CoIr3Sb4Te4 (R3)

CoIr3Sb4Te4 was modelled from IrSbTe (P213) by replacing 25% of the Ir by Co in an ordered pattern.

The geometry is from HSE06 (our DFT code, 420 eV cutoff) under symmetry constraints. Values from r2SCAN (our DFT code) and LDA+U (VASP; U = 4 eV on Co d) follow a separate relaxation.

Computing times, on virtual CPUs of a shared AMD EPYC server
Method | k-points | One run
HSE06 (our DFT code) | 3×3×3 | 78 s on 2 CPUs
r2SCAN (our DFT code) | 4×4×4 | 79 s on 1 CPU
LDA+U (VASP) | 4×4×4 | not given
SCAN (VASP) | 4×4×4 | not given
ωB97X (VASP) | 3×3×3 | not given
One run is the wall time to compute the 12-atom cell from scratch, at fixed geometry with those k-points, plus any analysis of its bands, orbitals and charges, which differs between methods. Semilocal runs correct the energies, forces and stresses of HSE06 (our DFT code) for a coarse k-mesh, and a single run's time leaves them out.

The properties listed below are for a state with no moment on Co. Spin-orbit coupling is left out of the properties listed below, though the crystal holds Ir, Sb and Te. The HSE06 k-mesh is coarse, which can put its gap about 0.05 eV off.

Band gap (eV): HSE06 gives 1.16, r2SCAN gives 0.78, LDA+U gives 0.49
Formation energy (eV/atom): HSE06 gives −0.500, r2SCAN gives −0.388
Volume per atom (Å³): HSE06 gives 21.49, r2SCAN gives 21.88, LDA+U gives 21.05
Harmonic-mean electron mass (m_e): LDA+U gives 1.545
Harmonic-mean hole mass (m_e): r2SCAN gives 0.29, LDA+U gives 0.25

In HSE06 the gap is indirect. ωB97X typically makes a semiconductor's gap 4.2 eV too wide. The hybrid ωB97X in the program VASP disagrees on the band gap, giving 5.12 eV.

At 0 K, HSE06 finds no imaginary vibration at the zone centre. Its HSE06 energy of mixing from IrSbTe and CoSbTe in the P213 structure is +6 meV/atom.

data_CoIr3Sb4Te4
_symmetry_space_group_name_H-M 'R3'
_symmetry_Int_Tables_number 146
_cell_length_a 8.997
_cell_length_b 8.997
_cell_length_c 11.038
_cell_angle_alpha 90
_cell_angle_beta 90
_cell_angle_gamma 120
loop_
_atom_site_label
_atom_site_fract_x
_atom_site_fract_y
_atom_site_fract_z
Sb1 0 0 0.6266
Sb2 0.2443 0.2473 0.1222
Te1 0 0 0.3756
Te2 0.4211 0.0873 0.2107
Co1 0 0 0.0001
Ir1 0.1682 0.3339 0.333

Co has 3 Sb at 2.59 and 3 Te at 2.59 Å.